Relaxed structures: Sn2SiGe

Films of Sn2SiGe with (110) faces were cut to different thicknesses. Hydrogen caps every broken bond. Indices refer to the conventional cell of the ordered crystal (Imm2). The in-plane lattice was held at the bulk's, and all atoms relaxed.

The (110) surface of Sn2SiGe (Imm2), 4.1 Å film, hydrogen-capped, relaxed in PBE (GPAW):
18
Lattice="7.4904 0 0 -3.7452 7.4192 0 0 0 18.8893" pbc="T T F"
H 1.68 2.642 6.404
H 5.906 2.327 6.677
H -1.486 7.356 6.682
Sn 2.324 1.461 7.485
H 2.019 5.425 7.718
Sn 4.959 2.214 8.128
H -1.799 5.495 8.216
Si 4.843 4.648 9.128
Ge 2.6 5.567 9.167
Ge 6.345 0.588 9.723
Si 1.098 1.507 9.761
H 1.946 0.66 10.674
Sn 1.213 3.941 10.762
H 5.764 0.729 11.171
Sn -1.421 4.694 11.404
H 2.161 3.828 12.212
H -1.486 6.218 12.208
H 5.425 3.513 12.485

The (110) surface of Sn2SiGe (Imm2), 8.3 Å film, hydrogen-capped, relaxed in PBE (GPAW):
26
Lattice="7.4904 0 0 -3.7452 7.4192 0 0 0 23.0348" pbc="T T F"
H 5.873 2.123 6.569
H 1.613 2.609 6.67
H -1.629 7.304 6.852
Sn 2.326 1.388 7.669
H 1.979 5.56 7.75
H -1.768 5.407 7.974
Sn 5.009 2.12 8.076
Si 4.899 4.598 8.939
Ge 2.691 5.616 9.151
Ge 6.377 0.644 9.855
Si 1.173 1.495 10
Sn 1.346 4.008 10.83
Sn -1.355 4.789 11.207
Sn 2.391 0.101 11.828
Sn 5.091 0.883 12.204
Si 4.919 3.395 13.035
Ge 2.632 4.246 13.18
Ge 2.691 6.694 13.884
Si 1.153 0.293 14.096
Sn 1.264 2.77 14.958
H -1.768 6.903 15.061
H 1.979 6.749 15.285
Sn -1.419 3.502 15.365
H -1.629 5.006 16.182
H 5.358 2.281 16.365
H 2.128 2.767 16.466

The (110) surface of Sn2SiGe (Imm2), 12.4 Å film, hydrogen-capped, relaxed in PBE (GPAW):
34
Lattice="7.4904 0 0 -3.7452 7.4192 0 0 0 27.1802" pbc="T T F"
H 5.845 2.097 6.541
H 1.596 2.611 6.738
H -1.653 7.305 6.892
Sn 2.323 1.382 7.718
H 1.976 5.544 7.745
H -1.764 5.397 7.946
Sn 5.014 2.11 8.066
Si 4.908 4.59 8.917
Ge 2.699 5.601 9.141
Ge 6.384 0.631 9.84
Si 1.172 1.489 10.052
Sn 1.356 4.017 10.851
Sn -1.355 4.774 11.19
Sn 2.374 0.068 11.881
Sn 5.079 0.863 12.179
Si 4.914 3.366 12.999
Ge 2.648 4.285 13.207
Ge 2.648 6.76 13.973
Si 1.169 0.26 14.181
Sn 1.334 2.763 15.001
Sn -1.371 3.558 15.299
Sn -1.355 6.271 15.99
Sn 1.356 7.028 16.33
Si 4.917 2.137 17.128
Ge 2.639 2.995 17.34
Ge 2.699 5.444 18.04
Si -2.583 6.455 18.263
Sn 1.269 1.516 19.114
H -1.764 5.647 19.234
H 1.976 5.5 19.435
Sn 6.068 2.244 19.462
H -1.653 3.74 20.288
H 5.341 1.014 20.442
H 2.1 1.529 20.639
